Computed properties of VWCO (P3m1)

VWCO was built from TaWCN (P3m1; itself made from WN by substitution) by replacing N by O, then replacing Ta by V.

Method
VASP relaxed the cell in PBE, with PBE PAW potentials (C, O, V_sv, W_sv), a 520 eV cutoff, Gaussian smearing of 0.1 eV. That geometry also served for r2SCAN (GPAW). A copy was also relaxed with the machine-learned potential PET-OMAD-S and PBEsol (Quantum ESPRESSO).

Computing times, on virtual CPUs of a shared server
Method | k-points | One run
PBE (VASP) | 14×14×6 | not given
PBEsol (Quantum ESPRESSO) | 14×14×6 | 1.7 min on 4 CPUs
r2SCAN (GPAW) | 14×14×6 | not given
PET-OMAD-S | n/a | under 1 s on 1 CPU
One run is the wall time to compute the 4-atom cell from scratch, at fixed geometry with those k-points, plus any analysis of its bands, orbitals and charges, which differs between methods.

The density of states is a broadened average over interpolated bands, and can be 20% or more from the value at the Fermi level itself. The formation energy's elemental references include diamond-cubic C. The Fermi velocity is from interpolated bands, which at times puts it 10 to 20% too low.

Structure
The crystal is trigonal (P3m1). Its primitive cell in extended XYZ format, in Å:
4
Lattice="2.9751 0 0 -1.4876 2.5765 0 0 0 6.116" pbc="T T T"
C 0 1.718 0.231
O 1.488 0.859 3.151
V 0 1.718 2.091
W 1.488 0.859 5.23

Stability
At 0 K, PBE finds no imaginary vibration at the zone centre, though local-orbital PBE in the program SIESTA finds it unstable against strain.

Properties
Formation energy (eV/atom): PBE gives −0.518, PBEsol gives −0.546
Volume per atom (Å³): PBE gives 11.72, PET-OMAD-S gives 11.42, PBEsol gives 11.32
Density of states at E_F (states/eV per atom): PBE gives 0.90, r2SCAN gives 0.80, PBEsol gives 0.88
Highest phonon at Γ (cm⁻¹): PBE gives 797, PET-OMAD-S gives 778
Mean Fermi velocity (10⁵ m/s): PBE gives 1.8, r2SCAN gives 2.1, PBEsol gives 1.9

It has no band gap in PBE, and the states at the Fermi level are mainly V d and W d.